Relaxed structures: ScP

The crystal structure of ScP was changed from NiAs type to rocksalt, WC type or wurtzite. The composition was held, and the atoms and the lattice relaxed within each structure's symmetry.

ScP (P63/mmc), started as NiAs type, relaxed in SOGGA (VASP):
{"group": "P6_3/mmc", "cell": {"a": 3.667, "c": 6.392}, "sites": [["P", "2c", "1/3", "2/3", 0.25], ["Sc", "2a", 0, 0, 0]]}

ScP (P63/mmc), started as NiAs type, relaxed in AM05 (VASP):
{"group": "P6_3/mmc", "cell": {"a": 3.681, "c": 6.4}, "sites": [["P", "2c", "1/3", "2/3", 0.25], ["Sc", "2a", 0, 0, 0]]}

ScP (Fm-3m), relaxed in SOGGA (VASP):
{"group": "Fm-3m", "cell": {"a": 5.236}, "sites": [["P", "4b", 0, 0, 0.5], ["Sc", "4a", 0, 0, 0]]}

ScP (Fm-3m), relaxed in AM05 (VASP):
{"group": "Fm-3m", "cell": {"a": 5.25}, "sites": [["P", "4b", 0, 0, 0.5], ["Sc", "4a", 0, 0, 0]]}

ScP (P-6m2), relaxed in r2SCAN (VASP):
{"group": "P-6m2", "cell": {"a": 3.683, "c": 3.343}, "sites": [["P", "1d", "1/3", "2/3", 0.5], ["Sc", "1a", 0, 0, 0]]}

ScP (P-6m2), relaxed in PBEsol (GPAW):
{"group": "P-6m2", "cell": {"a": 3.641, "c": 3.292}, "sites": [["P", "1d", "1/3", "2/3", 0.5], ["Sc", "1a", 0, 0, 0]]}

ScP (P-6m2), relaxed in SOGGA (VASP):
{"group": "P-6m2", "cell": {"a": 3.63, "c": 3.288}, "sites": [["P", "1d", "1/3", "2/3", 0.5], ["Sc", "1a", 0, 0, 0]]}

ScP (P-6m2), relaxed in AM05 (VASP):
{"group": "P-6m2", "cell": {"a": 3.643, "c": 3.293}, "sites": [["P", "1d", "1/3", "2/3", 0.5], ["Sc", "1a", 0, 0, 0]]}

ScP (P63/mmc), started as wurtzite, relaxed in r2SCAN (VASP):
{"group": "P6_3/mmc", "cell": {"a": 4.513, "c": 5.245}, "sites": [["P", "2c", "1/3", "2/3", 0.25], ["Sc", "2d", "1/3", "2/3", 0.75]]}

ScP (P63/mmc), started as wurtzite, relaxed in SOGGA (VASP):
{"group": "P6_3/mmc", "cell": {"a": 4.46, "c": 5.16}, "sites": [["P", "2c", "1/3", "2/3", 0.25], ["Sc", "2d", "1/3", "2/3", 0.75]]}

ScP (P63/mmc), started as wurtzite, relaxed in AM05 (VASP):
{"group": "P6_3/mmc", "cell": {"a": 4.478, "c": 5.174}, "sites": [["P", "2c", "1/3", "2/3", 0.25], ["Sc", "2d", "1/3", "2/3", 0.75]]}
